Relaxed structures: B2NAs

Films of B2NAs with (010) faces were cut to different thicknesses. Each has the bulk's composition, and bare surfaces. Indices refer to the conventional cell of the ordered crystal (C2/m). The in-plane lattice was held at the bulk's, and all atoms relaxed.

The (010) surface of B2NAs (C2/m), 3.9 Å film, relaxed in PBE (VASP):
24
Lattice="12.9318 -0.2469 0 -0.8158 5.3088 0 0 0 15.6303" pbc="T T F"
B 8.473 1.692 6.43
B 3.643 3.369 6.43
As 1.372 0.578 6.528
As 10.744 4.483 6.528
N 8.171 0.398 6.56
N 3.945 4.664 6.56
B 2.307 2.419 6.832
B 9.809 2.643 6.832
B 4.833 0.013 7.815
B 10.76 0.469 7.815
N 10.551 1.822 7.815
As 4.888 2.117 7.815
As 7.228 2.945 7.815
N 1.565 3.24 7.815
B 1.356 4.593 7.815
B 7.283 5.049 7.815
B 2.307 2.419 8.798
B 9.809 2.643 8.798
N 8.171 0.398 9.07
As 1.372 0.578 9.102
As 10.744 4.483 9.102
N 3.945 4.664 9.07
B 8.473 1.692 9.2
B 3.643 3.369 9.2

The (010) surface of B2NAs (C2/m), 5.3 Å film, relaxed in PBE (VASP):
32
Lattice="12.9318 -0.2469 0 -0.8158 5.3088 0 0 0 16.9455" pbc="T T F"
As 1.28 0.372 6.193
As 10.836 4.689 6.193
B 8.913 1.853 6.485
B 3.203 3.209 6.485
N 8.605 0.533 6.566
N 3.511 4.529 6.566
B 1.708 2.378 6.912
B 10.408 2.684 6.912
As 4.832 2.12 7.306
As 7.284 2.942 7.306
B 4.735 0.002 7.611
B 7.38 5.06 7.611
B 11.364 0.485 7.897
B 0.752 4.577 7.897
N 11.039 1.888 7.963
N 1.077 3.173 7.963
N 7.95 0.396 8.982
B 7.625 1.799 9.049
B 4.491 3.263 9.049
N 4.166 4.666 8.982
B 1.323 2.529 9.335
B 10.793 2.533 9.335
As 1.226 0.411 9.64
As 10.89 4.651 9.64
B 4.35 0.153 10.034
B 7.766 4.909 10.034
N 10.384 1.751 10.38
N 1.732 3.311 10.38
B 10.077 0.431 10.46
B 2.039 4.631 10.46
As 4.778 2.159 10.752
As 7.338 2.903 10.752

The (010) surface of B2NAs (C2/m), 6.6 Å film, relaxed in PBE (VASP):
40
Lattice="12.9318 -0.2469 0 -0.8158 5.3088 0 0 0 18.2607" pbc="T T F"
As 11.746 -0.112 6.091
As 0.37 5.174 6.091
B 8.92 2.463 6.676
B 3.196 2.599 6.676
B 1.804 1.685 6.778
B 10.312 3.377 6.778
N 9.188 1.089 6.994
N 2.928 3.973 6.994
As 4.821 1.634 7.424
As 7.295 3.428 7.424
B 10.642 1.127 7.496
B 1.474 3.935 7.496
N 1.111 2.475 7.819
N 11.005 2.587 7.819
B 8.509 0.207 7.938
B 3.607 4.855 7.938
As 2.136 -0.023 9.13
N 7.88 0.864 9.13
B 1.141 1.891 9.13
B 7.501 2.27 9.13
B 4.615 2.792 9.13
B 10.975 3.171 9.13
N 4.236 4.198 9.13
As 9.98 5.085 9.13
B 8.509 0.207 10.323
B 3.607 4.855 10.323
N 1.111 2.475 10.442
N 11.005 2.587 10.442
B 10.642 1.127 10.765
As 4.821 1.634 10.836
As 7.295 3.428 10.836
B 1.474 3.935 10.765
N 9.188 1.089 11.266
N 2.928 3.973 11.266
B 1.804 1.685 11.482
B 10.312 3.377 11.482
B 8.92 2.463 11.584
B 3.196 2.599 11.584
As 11.746 -0.112 12.17
As 0.37 5.174 12.17
